Relaxed structures: Ge6SnSSe6

In Ge6SnSSe6, every Ge atom was replaced by Mg or Zn. Each began in the structure of Ge6SnSSe6, and the atoms and the lattice relaxed within its symmetry.

Ge6SnSSe6 (R3m), relaxed in r2SCAN:
{"group": "R3m", "cell": {"a": 3.924, "c": 75.763}, "sites": [["Ge", "3a", 0, 0, 0.002], ["Ge", "3a", 0, 0, 0.143], ["Ge", "3a", 0, 0, 0.2915], ["Ge", "3a", 0, 0, 0.4295], ["Ge", "3a", 0, 0, 0.5782], ["Ge", "3a", 0, 0, 0.7158], ["S", "3a", 0, 0, 0.6403], ["Se", "3a", 0, 0, 0.0667], ["Se", "3a", 0, 0, 0.2155], ["Se", "3a", 0, 0, 0.353], ["Se", "3a", 0, 0, 0.4938], ["Se", "3a", 0, 0, 0.7804], ["Se", "3a", 0, 0, 0.9291], ["Sn", "3a", 0, 0, 0.8613]]}

Ge6SnSSe6 (R3m), relaxed in r2SCAN+rVV10:
{"group": "R3m", "cell": {"a": 3.925, "c": 72.909}, "sites": [["Ge", "3a", 0, 0, 0.2846], ["Ge", "3a", 0, 0, 0.4224], ["Ge", "3a", 0, 0, 0.5709], ["Ge", "3a", 0, 0, 0.7089], ["Ge", "3a", 0, 0, 0.8573], ["Ge", "3a", 0, 0, 0.9985], ["S", "3a", 0, 0, 0.3592], ["Se", "3a", 0, 0, 0.0706], ["Se", "3a", 0, 0, 0.2191], ["Se", "3a", 0, 0, 0.5055], ["Se", "3a", 0, 0, 0.6467], ["Se", "3a", 0, 0, 0.7842], ["Se", "3a", 0, 0, 0.9328], ["Sn", "3a", 0, 0, 0.1394]]}

Ge6SnSSe6 (R3m), relaxed in HISS:
{"group": "R3m", "cell": {"a": 3.89, "c": 77.121}, "sites": [["Ge", "3a", 0, 0, 0.284], ["Ge", "3a", 0, 0, 0.4216], ["Ge", "3a", 0, 0, 0.5703], ["Ge", "3a", 0, 0, 0.7084], ["Ge", "3a", 0, 0, 0.8569], ["Ge", "3a", 0, 0, 0.9977], ["S", "3a", 0, 0, 0.3599], ["Se", "3a", 0, 0, 0.0711], ["Se", "3a", 0, 0, 0.2199], ["Se", "3a", 0, 0, 0.5064], ["Se", "3a", 0, 0, 0.6472], ["Se", "3a", 0, 0, 0.7848], ["Se", "3a", 0, 0, 0.9335], ["Sn", "3a", 0, 0, 0.1384]]}

Mg6SnSSe6 (R3m), relaxed in PBEsol:
{"group": "R3m", "cell": {"a": 3.871, "c": 67.164}, "sites": [["Mg", "3a", 0, 0, 0.0008], ["Mg", "3a", 0, 0, 0.2874], ["Mg", "3a", 0, 0, 0.4241], ["Mg", "3a", 0, 0, 0.574], ["Mg", "3a", 0, 0, 0.7107], ["Mg", "3a", 0, 0, 0.8606], ["S", "3a", 0, 0, 0.3557], ["Se", "3a", 0, 0, 0.0674], ["Se", "3a", 0, 0, 0.2173], ["Se", "3a", 0, 0, 0.5044], ["Se", "3a", 0, 0, 0.6441], ["Se", "3a", 0, 0, 0.7803], ["Se", "3a", 0, 0, 0.9307], ["Sn", "3a", 0, 0, 0.1424]]}

Zn6SnSSe6 (R3m), unstable to distortion according to a learned potential, relaxed in PBEsol:
{"group": "R3m", "cell": {"a": 3.946, "c": 73.082}, "sites": [["S", "3a", 0, 0, 0.6359], ["Se", "3a", 0, 0, 0.0621], ["Se", "3a", 0, 0, 0.2148], ["Se", "3a", 0, 0, 0.3484], ["Se", "3a", 0, 0, 0.4889], ["Se", "3a", 0, 0, 0.7757], ["Se", "3a", 0, 0, 0.9251], ["Sn", "3a", 0, 0, 0.8603], ["Zn", "3a", 0, 0, 0.0066], ["Zn", "3a", 0, 0, 0.1469], ["Zn", "3a", 0, 0, 0.2984], ["Zn", "3a", 0, 0, 0.4338], ["Zn", "3a", 0, 0, 0.5829], ["Zn", "3a", 0, 0, 0.7202]]}

Zn6SnSSe6 (R3m), unstable to distortion according to a learned potential, relaxed in r2SCAN+rVV10:
{"group": "R3m", "cell": {"a": 3.965, "c": 74.545}, "sites": [["S", "3a", 0, 0, 0.6361], ["Se", "3a", 0, 0, 0.061], ["Se", "3a", 0, 0, 0.215], ["Se", "3a", 0, 0, 0.3479], ["Se", "3a", 0, 0, 0.4872], ["Se", "3a", 0, 0, 0.7741], ["Se", "3a", 0, 0, 0.9259], ["Sn", "3a", 0, 0, 0.8612], ["Zn", "3a", 0, 0, 0.0071], ["Zn", "3a", 0, 0, 0.1464], ["Zn", "3a", 0, 0, 0.2995], ["Zn", "3a", 0, 0, 0.4334], ["Zn", "3a", 0, 0, 0.5849], ["Zn", "3a", 0, 0, 0.7203]]}

Zn6SnSSe6 (R3m), unstable to distortion according to a learned potential, relaxed in HISS:
{"group": "R3m", "cell": {"a": 4.007, "c": 81.17}, "sites": [["S", "3a", 0, 0, 0.6354], ["Se", "3a", 0, 0, 0.0589], ["Se", "3a", 0, 0, 0.2131], ["Se", "3a", 0, 0, 0.3456], ["Se", "3a", 0, 0, 0.4856], ["Se", "3a", 0, 0, 0.7722], ["Se", "3a", 0, 0, 0.9249], ["Sn", "3a", 0, 0, 0.8617], ["Zn", "3a", 0, 0, 0.0082], ["Zn", "3a", 0, 0, 0.1481], ["Zn", "3a", 0, 0, 0.3015], ["Zn", "3a", 0, 0, 0.4352], ["Zn", "3a", 0, 0, 0.5878], ["Zn", "3a", 0, 0, 0.7218]]}
